Relaxed structures from a DFT study of Pb on Si's site in Si3N4 (P31c)

They can include metastable forms and reference structures, such as a clean host or a free molecule. Learned potentials proposed many of the starting structures, and made any amorphous part.

A periodic cell (N48PbSi35), relaxed in r2SCAN:
84
Lattice="3.8763 -6.7139 5.6197 -7.7525 0 5.6197 -3.8763 -6.7139 -5.6197" pbc="T T T"
N -3.851 -6.755 -3.971
N -2.676 -8.89 -2.588
N -6.336 -6.693 -2.576
N -2.567 -4.611 -2.577
N -5.057 -9.337 -1.309
N -8.783 -6.384 -1.26
N -1.024 -6.383 -1.26
N -1.148 -2.626 -1.27
Si -3.628 -8.37 -1.205
N -3.9 -6.661 -1.207
N -5.643 -4.382 -1.183
Si -5.528 -6.107 -1.148
Si -2.552 -5.579 -1.146
Pb -1.374 -10.089 -0.07
Si -6.177 -9.595 -0.003
Si -7.969 -7.254 0.007
Si -0.177 -7.191 0.008
Si -5.233 -3.245 0.034
Si -2.307 -2.886 0.002
N -2.847 -8.681 0.247
N -6.331 -6.732 0.235
N -2.676 -4.569 0.234
N -5.591 -9.021 1.545
N -8.772 -7.03 1.549
N -1.048 -7.033 1.516
N -5.022 -4.053 1.55
N -1.694 -2.31 1.531
Si -10.291 -7.866 1.646
Si 0.354 -11.776 1.707
Si -2.601 -7.789 1.659
Si -5.52 -7.287 1.662
N -3.91 -6.67 1.69
Si -3.578 -4.989 1.66
Si -1.626 -0.573 1.653
N -1.117 -10.939 1.793
N -0.051 -4.516 2.407
N -3.875 -11.179 2.493
N -7.727 -4.48 2.494
Si 1.512 -3.867 2.676
Si -4.094 -12.864 2.821
Si -5.229 -10.153 2.81
Si -7.969 -6.161 2.827
Si -0.237 -6.205 2.801
Si -6.168 -3.814 2.804
Si -1.372 -3.457 2.789
Si -9.067 -3.442 2.812
Si -2.322 -10.529 2.902
N -6.52 -11.302 3.04
N -2.652 -8.826 3.038
N 1.351 -6.876 3.01
N -2.65 -4.594 3.043
N -6.537 -2.134 3.034
N -6.331 -6.696 3.054
N 2.152 -4.645 4.044
N -4.97 -9.37 4.347
N -5.538 -4.386 4.316
N -1.024 -6.392 4.35
Si 2.227 -6.296 4.374
Si -6.456 -12.311 4.455
Si -3.541 -8.402 4.463
N -3.87 -6.706 4.476
Si -5.491 -6.112 4.457
Si -2.557 -5.58 4.464
Si -7.419 -1.726 4.465
N -7.556 -8.796 5.203
N -0.001 -8.942 5.31
N -3.863 -2.217 5.281
Si -6.112 -9.604 5.617
Si -0.225 -7.256 5.631
Si -5.196 -3.262 5.576
N -6.596 -11.281 5.844
N 1.43 -6.737 5.835
N -2.658 -4.568 5.848
N -6.488 -2.135 5.839
N -2.618 -8.787 5.857
N -6.305 -6.628 5.878
N -5.492 -9.045 7.134
N -5.033 -4.077 7.087
Si -5.5 -7.311 7.244
N -1.026 -7.002 7.166
Si -2.559 -7.812 7.283
N -3.882 -6.697 7.294
Si -3.574 -4.994 7.267
N -3.869 -6.757 10.081

A periodic cell (N48PbSi35, charge +2), relaxed in r2SCAN:
84
Lattice="3.8763 -6.7139 5.6197 -7.7525 0 5.6197 -3.8763 -6.7139 -5.6197" pbc="T T T"
N -3.856 -6.684 -4.017
N -2.656 -8.837 -2.641
N -6.335 -6.681 -2.598
N -2.654 -4.535 -2.612
N -1.678 -11.247 -1.454
Si -3.511 -8.296 -1.251
N -1.164 -6.443 -1.332
N -8.77 -6.336 -1.278
N -1.145 -2.604 -1.258
N -4.901 -9.388 -1.225
N -3.928 -6.646 -1.217
Si -5.546 -6.112 -1.155
Si -2.625 -5.52 -1.206
N -5.626 -4.383 -1.147
Si -0.859 -7.539 -0.054
Si -6.172 -9.588 -0.008
Si -7.978 -7.254 -0.013
Si -2.284 -2.887 0.014
N -2.426 -8.523 0.118
Si -5.214 -3.249 0.083
N -6.338 -6.751 0.207
N -2.684 -4.559 0.218
Pb -2.773 -10.841 0.287
N -5.497 -9.018 1.504
N -8.777 -7.005 1.507
N -1.108 -6.958 1.549
N -1.667 -2.287 1.544
Si 0.293 -11.671 1.618
Si -10.299 -7.812 1.597
Si -5.523 -7.273 1.63
N -5.024 -4.071 1.585
Si -1.599 -0.555 1.644
N -1.179 -10.84 1.713
Si -2.605 -7.755 1.725
N -3.917 -6.669 1.669
Si -3.561 -4.981 1.659
N -3.824 -11.152 2.407
N 0.018 -4.484 2.439
N -7.744 -4.514 2.566
Si 1.581 -3.812 2.715
Si -4.097 -12.9 2.812
Si -5.237 -10.123 2.803
Si -7.991 -6.198 2.826
Si -0.204 -6.173 2.761
Si -6.179 -3.849 2.844
Si -9.067 -3.458 2.843
Si -1.31 -3.444 2.789
N -6.494 -11.289 2.998
Si -2.207 -10.472 2.974
N -2.647 -8.817 3.049
N 1.386 -6.835 2.965
N -6.353 -6.732 3.012
N -2.61 -4.565 3.032
N -6.514 -2.15 3.035
N -4.911 -9.422 4.341
N -0.984 -6.356 4.338
Si 2.279 -6.266 4.317
Si -6.456 -12.256 4.441
N -3.851 -6.702 4.443
Si -5.511 -6.2 4.412
Si -2.545 -5.571 4.439
N -5.577 -4.457 4.372
Si -7.406 -1.72 4.448
Si -3.526 -8.395 4.48
N 0.018 -8.947 5.328
N -3.856 -2.23 5.263
N -7.115 -8.262 5.352
Si -6.042 -9.589 5.646
Si -0.24 -7.278 5.606
Si -5.203 -3.282 5.586
N -6.281 -7.056 5.731
N -6.627 -11.194 5.786
N 1.418 -6.671 5.816
N -2.621 -4.566 5.833
N -6.47 -2.114 5.818
N -2.589 -8.781 5.854
N -1.025 -6.984 7.144
N -5.011 -4.1 7.106
N -5.396 -9.094 7.163
Si -5.473 -7.388 7.243
Si -3.548 -5.013 7.235
Si -2.553 -7.826 7.285
N -3.877 -6.705 7.265
N -3.839 -6.734 10.042

A periodic cell (N48PbSi35, charge -2), relaxed in r2SCAN:
84
Lattice="3.8763 -6.7139 5.6197 -7.7525 0 5.6197 -3.8763 -6.7139 -5.6197" pbc="T T T"
N -3.842 -6.708 -3.996
N -2.668 -8.84 -2.607
N -6.325 -6.707 -2.573
N -2.625 -4.55 -2.614
N -1.546 -11.285 -1.474
N -5.026 -9.26 -1.304
N -1.017 -6.339 -1.279
N -1.122 -2.634 -1.288
Si -3.526 -8.304 -1.185
N -3.873 -6.616 -1.221
N -8.778 -6.405 -1.24
Si -5.497 -6.106 -1.154
Si -2.538 -5.531 -1.19
N -5.591 -4.379 -1.139
Si -6.157 -9.564 -0.006
Si -0.207 -7.304 -0.034
Si -7.95 -7.25 0.02
Si -2.267 -2.876 -0.001
Si -5.208 -3.242 0.068
Pb -3.075 -10.877 0.205
N -2.755 -8.652 0.224
N -6.298 -6.742 0.231
N -2.647 -4.552 0.227
N -8.746 -7.026 1.548
N -1.022 -6.978 1.513
N -1.645 -2.305 1.527
Si 0.253 -11.675 1.625
N -5.551 -9.024 1.555
Si -10.29 -7.828 1.64
Si -2.532 -7.812 1.63
N -4.991 -4.053 1.577
Si -1.59 -0.561 1.646
N -1.248 -10.951 1.715
Si -5.469 -7.274 1.666
N -3.862 -6.661 1.705
Si -3.528 -4.987 1.66
N -7.727 -4.462 2.48
N 0.05 -4.477 2.525
N -3.85 -11.158 2.677
Si -0.19 -6.186 2.785
Si -7.955 -6.15 2.825
Si -6.163 -3.814 2.814
Si 1.658 -3.818 2.815
Si -9.092 -3.423 2.764
Si -1.292 -3.425 2.808
Si -4.084 -12.866 2.872
Si -5.227 -10.124 2.878
N -6.466 -11.325 3.027
Si -2.238 -10.493 2.954
N 1.391 -6.856 3.012
N -6.302 -6.653 3.034
N -2.588 -4.57 3.038
N -6.503 -2.126 3.024
N -2.632 -8.803 3.064
N -1.01 -6.42 4.337
Si 2.312 -6.222 4.334
N -5.535 -4.37 4.335
N -4.999 -9.313 4.375
Si -2.533 -5.578 4.449
Si -6.451 -12.283 4.483
Si -3.55 -8.39 4.476
N -3.858 -6.684 4.483
Si -5.496 -6.105 4.476
Si -7.398 -1.726 4.45
N -7.669 -8.841 5.144
N 0.023 -8.951 5.329
N -3.848 -2.212 5.287
Si -6.277 -9.562 5.587
Si -0.195 -7.272 5.615
Si -5.19 -3.251 5.605
N 1.48 -6.788 5.794
N -2.629 -4.551 5.831
N -6.471 -2.113 5.833
N -6.535 -11.28 5.854
N -2.592 -8.775 5.863
N -6.32 -6.611 5.873
N -5.515 -9.023 7.108
N -4.98 -4.044 7.118
Si -5.506 -7.302 7.22
N -0.992 -6.973 7.162
Si -2.54 -7.793 7.282
N -3.866 -6.685 7.276
Si -3.54 -4.983 7.268
N -3.821 -6.766 10.057

A periodic cell (N48PbSi35, charge -1, atomic moments summing to 0.7 μB), relaxed in r2SCAN:
84
Lattice="3.8763 -6.7139 5.6197 -7.7525 0 5.6197 -3.8763 -6.7139 -5.6197" pbc="T T T"
N -3.847 -6.708 -3.995
N -2.656 -8.839 -2.617
N -6.325 -6.705 -2.574
N -2.629 -4.552 -2.61
N -1.536 -11.258 -1.461
N -5.005 -9.258 -1.289
N -1.031 -6.335 -1.289
N -1.129 -2.63 -1.28
Si -3.5 -8.303 -1.196
N -3.876 -6.625 -1.215
N -8.783 -6.405 -1.24
Si -5.501 -6.112 -1.153
Si -2.558 -5.525 -1.187
N -5.584 -4.383 -1.142
Si -6.155 -9.567 -0.006
Si -7.955 -7.254 0.017
Si -0.286 -7.239 -0.004
Si -2.271 -2.877 0.007
Si -5.209 -3.247 0.069
Pb -3.081 -10.879 0.203
N -2.596 -8.62 0.171
N -6.304 -6.745 0.228
N -2.648 -4.555 0.232
N -5.529 -9.025 1.548
N -8.755 -7.02 1.541
N -1.022 -6.979 1.547
N -1.648 -2.303 1.532
Si 0.246 -11.682 1.639
Si -10.294 -7.828 1.63
Si -2.537 -7.813 1.634
N -4.997 -4.06 1.579
Si -1.595 -0.562 1.646
N -1.232 -10.913 1.705
Si -5.475 -7.275 1.656
N -3.864 -6.67 1.694
Si -3.531 -4.987 1.663
N -7.732 -4.461 2.481
N 0.046 -4.473 2.528
N -3.847 -11.163 2.684
Si -0.187 -6.171 2.813
Si -7.962 -6.146 2.81
Si -6.167 -3.814 2.814
Si 1.654 -3.82 2.811
Si -9.093 -3.431 2.789
Si -1.293 -3.418 2.815
Si -4.085 -12.872 2.874
Si -5.223 -10.133 2.865
N -6.475 -11.318 3.027
Si -2.234 -10.498 2.955
N 1.398 -6.834 3.013
N -6.315 -6.67 3.027
N -2.588 -4.57 3.041
N -6.512 -2.128 3.022
N -2.647 -8.809 3.056
N -1.014 -6.418 4.347
Si 2.316 -6.204 4.343
N -5.554 -4.382 4.341
N -5.012 -9.303 4.369
Si -6.452 -12.29 4.473
Si -3.544 -8.384 4.474
N -3.869 -6.684 4.48
Si -5.505 -6.115 4.457
Si -2.539 -5.575 4.453
Si -7.401 -1.725 4.451
N -7.589 -8.793 5.103
N 0.021 -8.952 5.334
N -3.848 -2.218 5.29
Si -6.186 -9.612 5.622
Si -0.198 -7.274 5.623
Si -5.194 -3.256 5.603
N -6.556 -11.278 5.85
N 1.473 -6.771 5.797
N -6.345 -6.702 5.833
N -2.63 -4.554 5.835
N -6.473 -2.115 5.829
N -2.599 -8.781 5.86
N -5.526 -9.028 7.128
N -4.995 -4.062 7.111
Si -5.508 -7.303 7.229
N -0.998 -6.973 7.166
Si -2.541 -7.797 7.28
N -3.873 -6.69 7.268
Si -3.546 -4.986 7.264
N -3.824 -6.763 10.057

A periodic cell (N48PbSi35, charge +1, atomic moments summing to 0.7 μB), relaxed in r2SCAN:
84
Lattice="3.8763 -6.7139 5.6197 -7.7525 0 5.6197 -3.8763 -6.7139 -5.6197" pbc="T T T"
N -3.855 -6.684 -4.018
N -2.648 -8.838 -2.638
N -6.338 -6.699 -2.593
N -2.661 -4.527 -2.624
N -1.601 -11.252 -1.471
N -4.942 -9.319 -1.259
N -8.785 -6.364 -1.262
N -1.156 -6.418 -1.335
N -1.136 -2.62 -1.263
Si -3.507 -8.288 -1.248
N -3.924 -6.635 -1.223
Si -5.543 -6.115 -1.159
Si -2.627 -5.51 -1.218
N -5.614 -4.386 -1.154
Si -0.879 -7.525 -0.055
Si -6.164 -9.579 -0.016
Si -7.98 -7.262 -0.007
Si -2.279 -2.886 0.009
N -2.412 -8.482 0.106
Si -5.211 -3.255 0.072
Pb -2.922 -10.877 0.236
N -6.337 -6.755 0.209
N -2.679 -4.56 0.215
N -5.493 -9.027 1.51
N -8.774 -7.014 1.513
N -1.657 -2.291 1.532
Si 0.257 -11.657 1.611
Si -10.302 -7.815 1.601
Si -5.518 -7.28 1.631
N -1.106 -6.941 1.557
N -5.02 -4.073 1.581
Si -1.6 -0.554 1.638
N -1.222 -10.866 1.686
Si -2.597 -7.763 1.714
N -3.914 -6.671 1.672
Si -3.554 -4.984 1.655
N -3.843 -11.176 2.532
N -7.742 -4.513 2.544
N 0.031 -4.477 2.476
Si 1.612 -3.819 2.741
Si -4.098 -12.898 2.836
Si -5.226 -10.133 2.825
Si -7.99 -6.194 2.823
Si -0.197 -6.172 2.771
Si -6.179 -3.851 2.835
Si -9.07 -3.461 2.834
Si -1.304 -3.429 2.793
N -6.495 -11.292 3.005
Si -2.23 -10.496 2.953
N -2.656 -8.825 3.042
N 1.391 -6.835 2.973
N -6.351 -6.731 3.011
N -2.603 -4.563 3.029
N -6.51 -2.153 3.03
N -4.933 -9.388 4.35
N -0.988 -6.377 4.338
Si 2.296 -6.246 4.321
Si -6.459 -12.259 4.45
N -3.846 -6.698 4.442
Si -5.507 -6.201 4.412
Si -2.535 -5.572 4.437
N -5.578 -4.457 4.366
Si -7.403 -1.725 4.446
Si -3.526 -8.395 4.475
N 0.02 -8.953 5.326
N -3.858 -2.236 5.27
N -7.126 -8.239 5.367
Si -6.058 -9.573 5.649
Si -0.224 -7.282 5.608
Si -5.206 -3.285 5.586
N -6.275 -7.045 5.736
N -6.626 -11.185 5.79
N -2.587 -8.785 5.85
N 1.437 -6.711 5.801
N -2.613 -4.562 5.828
N -6.472 -2.119 5.819
N -1.014 -6.987 7.15
N -5.007 -4.104 7.096
N -5.398 -9.087 7.164
Si -5.469 -7.38 7.249
Si -3.54 -5.007 7.236
Si -2.544 -7.825 7.281
N -3.868 -6.703 7.263
N -3.83 -6.746 10.044

A periodic cell (N48PbSi35), relaxed in r2SCAN:
84
Lattice="3.8763 -6.7139 5.6197 -7.7525 0 5.6197 -3.8763 -6.7139 -5.6197" pbc="T T T"
N -3.875 -6.721 -3.966
N -2.63 -8.839 -2.624
N -6.314 -6.681 -2.594
N -2.621 -4.613 -2.589
N -1.58 -11.136 -1.319
N -5.09 -9.283 -1.331
N -8.795 -6.415 -1.3
N -1.032 -6.397 -1.272
N -1.164 -2.611 -1.281
Si -3.568 -8.459 -1.232
N -5.519 -4.464 -1.225
N -3.854 -6.756 -1.128
Si -5.494 -6.182 -1.136
Si -2.566 -5.593 -1.15
Si -1.326 -10.035 -0.019
Si -6.179 -9.592 -0.022
Si -8.018 -7.277 -0.023
Si -0.125 -7.229 -0.048
Si -5.243 -3.237 -0.018
Si -2.318 -2.877 -0.02
N -2.719 -9.079 0.08
N -6.397 -6.752 0.2
N -2.691 -4.557 0.217
N -1.147 -10.819 1.549
N -5.545 -9.011 1.525
N -8.803 -6.995 1.51
N -0.782 -6.862 1.473
N -1.696 -2.309 1.51
Si 0.322 -11.736 1.648
Si -10.312 -7.837 1.623
Si -5.629 -7.271 1.642
Si -3.621 -4.891 1.649
N -5.034 -3.944 1.552
Si -1.629 -0.576 1.636
Pb -2.584 -7.785 1.681
N -4.139 -6.486 1.654
N -3.87 -11.194 2.513
N -7.752 -4.461 2.497
N 0.044 -4.42 2.551
Si -4.089 -12.88 2.807
Si -5.221 -10.151 2.815
Si -8.015 -6.143 2.808
Si -0.124 -6.102 2.824
Si -6.19 -3.785 2.809
Si 1.629 -3.806 2.81
Si -9.107 -3.435 2.812
Si -1.348 -3.429 2.79
Si -2.274 -10.626 2.869
N -6.501 -11.306 3.016
N 1.486 -6.675 3.028
N -2.611 -4.599 3.005
N -6.41 -6.73 3.056
N -6.543 -2.115 3.062
N -2.556 -8.998 3.298
N -0.991 -6.386 4.32
N -5.546 -4.409 4.311
Si -6.434 -12.297 4.443
N -5.059 -9.331 4.352
N -3.833 -6.738 4.408
Si -5.468 -6.143 4.397
Si 2.292 -6.137 4.448
Si -2.531 -5.59 4.43
Si -3.579 -8.452 4.543
Si -7.441 -1.703 4.466
N -7.759 -8.939 5.325
N -0.006 -8.929 5.271
N -3.889 -2.248 5.307
Si -6.194 -9.6 5.631
Si -0.203 -7.248 5.605
Si -5.229 -3.291 5.605
N -6.548 -11.29 5.837
N -6.232 -6.755 5.79
N 1.438 -6.719 5.828
N -2.646 -4.576 5.818
N -6.507 -2.132 5.835
N -2.665 -8.841 5.916
N -1.005 -7.022 7.145
N -5.017 -4.102 7.132
N -5.568 -9.024 7.158
Si -3.542 -5.01 7.245
Si -2.536 -7.83 7.297
Si -5.474 -7.288 7.253
N -3.844 -6.707 7.264
N -3.85 -6.722 10.097

A periodic cell (N48PbSi35, charge +2), relaxed in r2SCAN:
84
Lattice="3.8763 -6.7139 5.6197 -7.7525 0 5.6197 -3.8763 -6.7139 -5.6197" pbc="T T T"
N -3.84 -6.769 -3.958
N -6.266 -6.458 -2.68
N -2.607 -8.841 -2.556
N -2.625 -4.631 -2.592
N -1.587 -11.167 -1.373
N -5.055 -9.265 -1.293
N -8.78 -6.448 -1.305
N -1.03 -6.416 -1.281
N -5.522 -4.473 -1.289
N -1.153 -2.636 -1.285
Si -3.496 -8.476 -1.072
Si -5.444 -6.194 -1.07
Si -2.546 -5.612 -1.136
N -3.84 -6.758 -1.035
Si -1.368 -10.078 -0.079
Si -5.232 -3.275 -0.074
Si -6.177 -9.585 -0.022
Si -7.999 -7.286 -0.011
Si -0.225 -7.269 -0.012
Si -2.308 -2.893 -0.021
N -6.357 -6.756 0.233
N -2.675 -4.573 0.222
N -2.646 -9.047 0.252
N -1.119 -11.018 1.426
N -5.606 -9.032 1.538
N -8.782 -7.031 1.517
N -0.902 -6.858 1.496
N -5.047 -4.061 1.479
N -1.741 -2.291 1.531
Si 0.416 -11.814 1.605
Si -1.59 -0.584 1.579
Si -10.286 -7.882 1.656
Si -5.63 -7.33 1.684
Si -3.555 -4.955 1.652
N -4.026 -6.669 1.904
Pb -1.686 -8.579 2.364
N -3.903 -11.194 2.461
N -7.763 -4.487 2.458
N 0.029 -4.39 2.506
Si -2.231 -11.295 2.702
Si -4.192 -12.895 2.781
Si -5.255 -10.168 2.771
Si -8.017 -6.161 2.804
Si -0.144 -6.058 2.776
Si -6.206 -3.809 2.752
Si 1.621 -3.797 2.788
Si -9.102 -3.456 2.805
Si -1.341 -3.39 2.816
N -6.487 -11.356 3
N -3.463 -7.239 2.999
N 1.451 -6.695 3.01
N -2.627 -4.558 3.033
N -6.57 -2.131 2.961
N -6.395 -6.713 3.071
N -5.082 -9.339 4.304
N -0.99 -6.385 4.308
N -5.615 -4.349 4.301
Si -6.43 -12.333 4.429
Si 2.29 -6.157 4.409
Si -2.49 -5.531 4.446
Si -7.43 -1.723 4.43
Si -3.775 -8.308 4.515
Si -5.639 -6.04 4.467
N -3.94 -6.569 4.572
N -0.005 -8.948 5.233
N -3.875 -2.241 5.268
N -7.766 -8.987 5.374
Si -6.194 -9.636 5.635
Si -0.187 -7.257 5.574
Si -5.226 -3.261 5.59
N -2.642 -8.789 5.695
N -6.467 -11.331 5.819
N -6.321 -6.757 5.82
N 1.448 -6.734 5.801
N -2.614 -4.561 5.841
N -6.502 -2.122 5.822
N -5.555 -9.038 7.142
N -1.016 -7.057 7.106
N -5.018 -4.09 7.106
Si -2.567 -7.837 7.204
Si -5.509 -7.299 7.244
N -3.873 -6.712 7.192
Si -3.557 -5.007 7.229
N -3.851 -6.743 10.057

A periodic cell (N48PbSi35, charge -2), relaxed in r2SCAN:
84
Lattice="3.8763 -6.7139 5.6197 -7.7525 0 5.6197 -3.8763 -6.7139 -5.6197" pbc="T T T"
N -3.882 -6.733 -3.949
N -2.649 -8.851 -2.628
N -6.321 -6.703 -2.59
N -2.607 -4.643 -2.575
N -1.553 -11.138 -1.318
N -5.082 -9.293 -1.333
N -8.792 -6.435 -1.324
N -1.155 -2.662 -1.27
Si -3.551 -8.486 -1.19
N -1.091 -6.393 -1.202
N -5.525 -4.457 -1.22
N -3.898 -6.767 -1.072
Si -5.526 -6.179 -1.126
Si -2.606 -5.602 -1.096
Si -1.314 -10.01 -0.009
Si -6.178 -9.588 -0.027
Si -8.05 -7.302 -0.031
Si -5.212 -3.18 -0.05
Si -2.332 -2.893 -0.019
N -2.689 -9.089 0.085
N -6.434 -6.784 0.191
N -2.778 -4.56 0.258
N -1.12 -10.839 1.542
N -5.544 -8.996 1.512
N -8.864 -6.997 1.487
N -0.569 -7.045 1.504
N -1.694 -2.318 1.506
Si 0.339 -11.747 1.647
Si -10.339 -7.864 1.614
Pb -2.701 -7.504 1.626
N -4.933 -3.624 1.578
Si -1.63 -0.583 1.64
Si -5.794 -7.257 1.726
Si -3.717 -4.813 1.75
N -4.815 -6.003 2.229
N -3.848 -11.202 2.492
N -7.728 -4.523 2.486
N 0.062 -4.441 2.524
Si -4.081 -12.881 2.787
Si -2.257 -10.572 2.844
Si -5.189 -10.142 2.798
Si -0.058 -6.15 2.783
Si -6.162 -3.796 2.777
Si 1.642 -3.82 2.815
Si -9.078 -3.463 2.801
Si -1.324 -3.444 2.79
Si -8.099 -6.2 2.856
N -6.475 -11.307 3.009
N 1.572 -6.657 3.012
N -2.6 -4.576 3.031
N -6.591 -2.124 3.041
N -2.543 -8.976 3.222
N -6.681 -7.054 3.177
Si -5.397 -6.184 4.131
N -5.01 -9.357 4.342
N -0.929 -6.353 4.308
N -5.562 -4.417 4.289
Si -6.416 -12.3 4.437
N -3.751 -6.758 4.439
Si 2.329 -6.128 4.443
Si -2.489 -5.604 4.429
Si -3.522 -8.458 4.48
Si -7.448 -1.722 4.456
N 0.029 -8.895 5.179
N -7.717 -8.977 5.283
N -3.908 -2.272 5.302
Si -6.159 -9.607 5.615
Si -7.788 -7.255 5.553
Si -0.172 -7.233 5.576
Si -5.247 -3.335 5.59
N -6.127 -6.763 5.681
N -6.506 -11.31 5.843
N 1.468 -6.717 5.824
N -2.618 -4.575 5.819
N -6.52 -2.16 5.827
N -2.651 -8.828 5.88
N -5.529 -9.037 7.15
N -0.981 -7.033 7.123
N -5 -4.105 7.133
Si -5.448 -7.274 7.184
Si -3.52 -5.015 7.236
Si -2.522 -7.844 7.274
N -3.807 -6.704 7.264
N -3.823 -6.732 10.115

A periodic cell (N48PbSi35, charge -4), relaxed in r2SCAN:
84
Lattice="3.8763 -6.7139 5.6197 -7.7525 0 5.6197 -3.8763 -6.7139 -5.6197" pbc="T T T"
N -3.885 -6.716 -3.942
N -2.679 -8.843 -2.614
N -6.318 -6.687 -2.578
N -2.595 -4.631 -2.586
N -1.587 -11.121 -1.282
N -5.094 -9.285 -1.297
N -8.768 -6.444 -1.292
N -1.135 -2.656 -1.301
Si -3.573 -8.46 -1.166
N -1.076 -6.405 -1.219
N -5.536 -4.427 -1.228
N -3.885 -6.731 -1.076
Si -5.525 -6.157 -1.099
Si -2.572 -5.576 -1.1
Si -5.178 -3.122 -0.086
Si -2.317 -2.847 -0.053
Si -1.346 -9.971 0.025
Si -6.254 -9.652 -0.023
Si -7.997 -7.324 -0.006
Si -0.076 -7.263 -0.024
N -2.696 -9.008 0.12
N -6.382 -6.819 0.217
N -2.725 -4.493 0.21
N -5.848 -9.191 1.549
N -0.641 -7.057 1.516
N -8.853 -7.031 1.492
N -4.81 -3.452 1.525
N -1.688 -2.289 1.499
N -1.136 -10.835 1.55
Si -10.347 -7.857 1.62
Pb -3.013 -7.377 1.64
Si -1.634 -0.562 1.647
Si 0.333 -11.731 1.659
Si -3.694 -4.792 1.732
Si -5.623 -7.34 1.783
N -5.102 -5.612 2.351
N -3.866 -11.205 2.495
N -7.709 -4.567 2.455
N 0.045 -4.434 2.533
Si -6.028 -3.991 2.698
Si -4.086 -12.885 2.799
Si -2.284 -10.534 2.838
Si -5.267 -10.197 2.784
Si -8.044 -6.253 2.846
Si -0.097 -6.161 2.761
Si 1.621 -3.814 2.837
Si -9.026 -3.492 2.783
Si -1.333 -3.414 2.805
N -6.491 -11.406 3.028
N 1.555 -6.648 3.016
N -6.57 -2.204 3.01
N -2.619 -4.496 3.063
N -2.547 -8.929 3.175
N -6.657 -7.133 3.2
Si -5.456 -6.162 4.149
N -5.026 -9.405 4.333
N -3.799 -6.765 4.349
N -0.952 -6.328 4.306
Si -3.554 -8.466 4.431
Si 2.326 -6.124 4.444
Si -2.528 -5.61 4.385
N -5.648 -4.413 4.387
Si -7.416 -1.761 4.416
Si -6.412 -12.348 4.462
N 0.057 -8.835 5.098
N -7.728 -8.987 5.297
N -3.951 -2.287 5.252
Si -6.17 -9.619 5.611
Si -0.182 -7.201 5.568
Si -5.282 -3.328 5.618
N -6.152 -6.786 5.707
N -6.522 -11.325 5.843
N -2.649 -8.801 5.826
N 1.462 -6.686 5.833
N -2.686 -4.643 5.79
N -6.547 -2.152 5.846
N -5.527 -9.06 7.144
N -0.987 -7.029 7.124
Si -5.467 -7.298 7.192
Si -3.543 -5.048 7.237
N -5.007 -4.095 7.171
Si -2.52 -7.895 7.274
N -3.824 -6.746 7.254
N -3.83 -6.763 10.112

A periodic cell (N48PbSi35, charge -3, atomic moments summing to 0.5 μB), relaxed in r2SCAN:
84
Lattice="3.8763 -6.7139 5.6197 -7.7525 0 5.6197 -3.8763 -6.7139 -5.6197" pbc="T T T"
N -3.872 -6.726 -3.946
N -2.655 -8.85 -2.62
N -6.305 -6.698 -2.583
N -2.587 -4.638 -2.59
N -1.572 -11.133 -1.292
N -5.082 -9.293 -1.315
N -8.765 -6.447 -1.3
N -1.129 -2.675 -1.287
Si -3.557 -8.472 -1.183
N -1.068 -6.405 -1.223
N -5.521 -4.435 -1.221
N -3.874 -6.745 -1.077
Si -5.511 -6.164 -1.114
Si -2.572 -5.586 -1.115
Si -5.178 -3.132 -0.077
Si -1.329 -9.993 0.017
Si -6.208 -9.625 -0.018
Si -7.997 -7.319 -0.012
Si -0.071 -7.262 -0.039
Si -2.315 -2.87 -0.047
N -2.689 -9.036 0.108
N -6.376 -6.812 0.207
N -2.743 -4.531 0.226
N -1.127 -10.841 1.55
N -5.691 -9.107 1.535
N -8.84 -7.027 1.49
N -0.673 -7.018 1.505
N -1.683 -2.306 1.496
Si -10.332 -7.861 1.616
Pb -2.874 -7.446 1.636
N -4.817 -3.438 1.556
Si -1.622 -0.575 1.641
Si 0.342 -11.74 1.65
Si -3.696 -4.746 1.735
Si -5.638 -7.27 1.759
N -5.062 -5.643 2.296
N -3.852 -11.211 2.499
N -7.703 -4.563 2.455
N 0.063 -4.439 2.526
Si -6.05 -3.96 2.715
Si -4.072 -12.891 2.799
Si -2.269 -10.556 2.841
Si -5.227 -10.181 2.79
Si -8.044 -6.242 2.841
Si -0.088 -6.153 2.775
Si 1.64 -3.82 2.83
Si -9.024 -3.488 2.787
Si -1.315 -3.427 2.794
N -6.474 -11.375 3.019
N 1.554 -6.662 3.01
N -2.595 -4.538 3.044
N -6.578 -2.202 3.017
N -2.553 -8.95 3.186
N -6.632 -7.101 3.195
Si -5.44 -6.16 4.177
N -5.019 -9.389 4.337
N -0.946 -6.342 4.309
N -3.789 -6.763 4.36
Si 2.331 -6.135 4.441
Si -2.514 -5.608 4.407
N -5.611 -4.414 4.37
Si -7.416 -1.76 4.428
Si -6.406 -12.339 4.451
Si -3.544 -8.466 4.451
N 0.06 -8.857 5.106
N -7.723 -8.982 5.304
N -3.917 -2.285 5.278
Si -6.163 -9.621 5.613
Si -0.172 -7.217 5.573
Si -5.256 -3.328 5.616
N -6.153 -6.781 5.721
N -6.511 -11.325 5.839
N -2.642 -8.808 5.838
N 1.47 -6.702 5.83
N -2.652 -4.616 5.804
N -6.526 -2.157 5.842
N -5.519 -9.06 7.143
N -0.974 -7.036 7.127
Si -5.443 -7.301 7.198
Si -3.525 -5.045 7.238
N -4.991 -4.103 7.162
Si -2.504 -7.894 7.281
N -3.805 -6.74 7.257
N -3.822 -6.762 10.105
